Crystal record: TiCr2Ga6 (C222)

This crystal was built from TiCr2Si6 (C222) by replacing Si by Ga.

How was it computed?
Structure relaxed by PBE in the program VASP. Relaxed separately: the machine-learned potential SevenNet-l3i5.

Computing times, on virtual CPUs of a shared server
Method | k-points | One run
PBE (VASP) | 8×8×5 | 3.4 min on 8 CPUs
SevenNet-l3i5 | n/a | under 1 s on 1 CPU
One run is the wall time to compute the 9-atom cell from scratch, at fixed geometry with those k-points, plus any analysis of its bands, orbitals and charges, which differs between methods.

A machine-learned potential finds that this structure, once disturbed, distorts and gains at least 8 meV per atom. The density of states is a broadened average over interpolated bands, and can be 20% or more from the value at the Fermi level itself. The spins were started parallel, and another order may lie lower.

Where are the atoms?
The crystal is orthorhombic (C222). Its primitive cell in POSCAR format:
TiCr2Ga6
1.0
2.48 -4.2884 0
2.48 4.2884 0
0 0 6.7461
Ga Ti Cr
6 1 2
Direct
0.1664 0.8336 0.5
0.1748 0.357 0.1628
0.643 0.8252 0.8372
0.8336 0.1664 0.5
0.8252 0.643 0.1628
0.357 0.1748 0.8372
0.5 0.5 0.5
0.5 0 0.1706
0 0.5 0.8294

What is known of its stability?
At 0 K, SevenNet-l3i5 finds almost no stiffness against one strain.

What does the calculation predict?
Formation energy (eV/atom): PBE gives −0.002, SevenNet-l3i5 gives −0.166
Spin moment per atom (μB): PBE gives 0.58
Volume per atom (Å³): PBE gives 15.94, SevenNet-l3i5 gives 15.01
Density of states at E_F (states/eV per atom): PBE gives 0.85

It has no band gap in PBE, and the states at the Fermi level are mainly Cr d and Ti d.